Relaxed structures: Hf3SSe4Te

One point defect at a time was put into Hf3SSe4Te: Se-on-S antisite; Se vacancy (site 2 of 4). The perfect cell has 36 atoms. Its lattice was held, and the atoms relaxed.

A neutral Se-on-S antisite in Hf3SSe4Te (P3m1), 36-atom cell, relaxed in PBE+D3(BJ):
{"group": "P3m1", "cell": {"a": 7.428, "c": 18.454}, "sites": [["Hf", "1c", "2/3", "1/3", 0.3217], ["Hf", "1c", "2/3", "1/3", 0.6736], ["Hf", "1c", "2/3", "1/3", 0.9936], ["Hf", "3d", 0.1667, 0.3333, 0.3217], ["Hf", "3d", 0.1667, 0.3334, 0.6743], ["Hf", "3d", 0.1681, 0.3362, 0.9946], ["S", "3d", 0.0001, 0.5, 0.9193], ["Se", "1a", 0, 0, 0.238], ["Se", "1a", 0, 0, 0.588], ["Se", "1a", 0, 0, 0.9097], ["Se", "1b", "1/3", "2/3", 0.0824], ["Se", "1b", "1/3", "2/3", 0.7604], ["Se", "3d", 0.0006, 0.5003, 0.5876], ["Se", "3d", 0.3329, 0.1664, 0.0813], ["Se", "3d", 0.3343, 0.1672, 0.7599], ["Se", "3d", 0.5001, 0.0001, 0.238], ["Te", "1b", "1/3", "2/3", 0.4256], ["Te", "3d", 0.3333, 0.1666, 0.4257]]}

A neutral Se vacancy (site 2 of 4) in Hf3SSe4Te (P3m1), 36-atom cell, relaxed in PBE+D3(BJ):
{"group": "P3m1", "cell": {"a": 7.428, "c": 18.454}, "sites": [["Hf", "1b", "1/3", "2/3", 0.32], ["Hf", "1b", "1/3", "2/3", 0.6752], ["Hf", "1b", "1/3", "2/3", 0.9943], ["Hf", "3d", 0.3332, 0.1666, 0.3212], ["Hf", "3d", 0.3332, 0.1666, 0.6751], ["Hf", "3d", 0.3383, 0.1691, 0.9911], ["S", "1c", "2/3", "1/3", 0.918], ["S", "3d", 0.1662, 0.3323, 0.9198], ["Se", "1a", 0, 0, 0.7612], ["Se", "1c", "2/3", "1/3", 0.2375], ["Se", "1c", "2/3", "1/3", 0.5887], ["Se", "3d", 0, 0.5, 0.7614], ["Se", "3d", 0.1658, 0.3316, 0.2368], ["Se", "3d", 0.1667, 0.3335, 0.5888], ["Se", "3d", 0.5014, 0.0027, 0.0808], ["Te", "1a", 0, 0, 0.4253], ["Te", "3d", 0.0009, 0.5005, 0.4248]]}
